Relaxed structures: YSi

Biaxial strain was applied to YSi in the (100) plane. Positive strain is tensile. The atoms and the rest of the lattice relaxed, so that the only stress is the imposed one.

YSi (Cmcm), -2.4% biaxial strain in the (100) plane, relaxed in PBE (VASP):
{"group": "Cmcm", "cell": {"a": 4.348, "b": 10.305, "c": 3.745}, "sites": [["Si", "4c", 0, 0.077, 0.75], ["Y", "4c", 0, 0.3597, 0.75]]}

YSi (Cmcm), -1.2% biaxial strain in the (100) plane, relaxed in PBE (VASP):
{"group": "Cmcm", "cell": {"a": 4.314, "b": 10.431, "c": 3.791}, "sites": [["Si", "4c", 0, 0.0765, 0.75], ["Y", "4c", 0, 0.3595, 0.75]]}

YSi (Cmcm), +1.2% biaxial strain in the (100) plane, relaxed in PBE (VASP):
{"group": "Cmcm", "cell": {"a": 4.247, "b": 10.685, "c": 3.883}, "sites": [["Si", "4c", 0, 0.0758, 0.75], ["Y", "4c", 0, 0.3595, 0.75]]}

YSi (Cmcm), +2.4% biaxial strain in the (100) plane, relaxed in PBE (VASP):
{"group": "Cmcm", "cell": {"a": 4.215, "b": 10.811, "c": 3.929}, "sites": [["Si", "4c", 0, 0.0755, 0.75], ["Y", "4c", 0, 0.3597, 0.75]]}

YSi (Cmcm), +2.4% biaxial strain in the (100) plane, other dimensions held, relaxed in PBE (VASP):
{"group": "Cmcm", "cell": {"a": 4.28, "b": 10.811, "c": 3.929}, "sites": [["Si", "4c", 0, 0.0758, 0.75], ["Y", "4c", 0, 0.36, 0.75]]}
